Rb2Cd2OSe2 (C2/m)

The starting structure is a calculated one from the Alexandria database (agm004556178).

Structure relaxed by r2SCAN in our DFT code. Also run on that structure: the hybrid HSE06 (VASP). Relaxed separately: PBEsol (our DFT code) and the machine-learned potential SevenNet-l3i5.

Computing times, on virtual CPUs of a shared AMD EPYC server
Method | k-points | One run
r2SCAN (our DFT code) | 6×6×6 | 1.8 min on 1 CPU
PBEsol (our DFT code) | 6×6×6 | 61 s on 1 CPU
r2SCAN+D4 (our DFT code) | 6×6×6 | 1.8 min on 2 CPUs
mBEEF (VASP) | 6×6×6 | not given
HSE06 (VASP) | 4×4×4 | not given
DD-RSH-CAM (VASP) | 4×4×4 | not given
SevenNet-l3i5 | n/a | under 1 s on 1 CPU
One run is the wall time to compute the 7-atom cell from scratch, at fixed geometry with those k-points, plus any analysis of its bands, orbitals and charges, which differs between methods. One run of DD-RSH-CAM (VASP) leaves out the run for its permittivity.

Property | Method and value
Band gap (eV) | r2SCAN gives 1.87, HSE06 gives 2.41, PBEsol gives 1.32
Formation energy (eV/atom) | r2SCAN gives −1.184, PBEsol gives −1.002, SevenNet-l3i5 gives −0.999
Volume per atom (Å³) | r2SCAN gives 27.24, PBEsol gives 26.45, SevenNet-l3i5 gives 28.75
Mean static permittivity | r2SCAN gives 10.6, PBEsol gives 11.9
Bulk modulus (GPa) | PBEsol gives 26, SevenNet-l3i5 gives 20
Harmonic-mean electron mass (m_e) | r2SCAN gives 0.229, PBEsol gives 0.191
Harmonic-mean hole mass (m_e) | r2SCAN gives 0.67, PBEsol gives 0.54
Mean electronic permittivity | r2SCAN gives 4.53, PBEsol gives 5.19

In r2SCAN the gap is direct; the valence edge is mainly Se p and O p. The hybrid DD-RSH-CAM in the program VASP disagrees on the band gap, giving 3.26 eV.

At 0 K, r2SCAN finds no imaginary vibration at the zone centre.

The crystal is monoclinic (C2/m). Its primitive cell in extended XYZ format, in Å:
7
Lattice="0 -4.2993 0 -6.604 2.1497 -0.0186 -2.5103 2.1497 -6.7226" pbc="T T T"
O 0 0 0
Se -2.999 -2.15 -1.812
Se -6.115 2.15 -4.929
Rb -6.038 0 -1.999
Rb -3.076 0 -4.743
Cd -7.066 0 -6.223
Cd -2.048 0 -0.518

Cd has 1 O at 2.11 and 3 Se at 2.68 to 2.79 Å.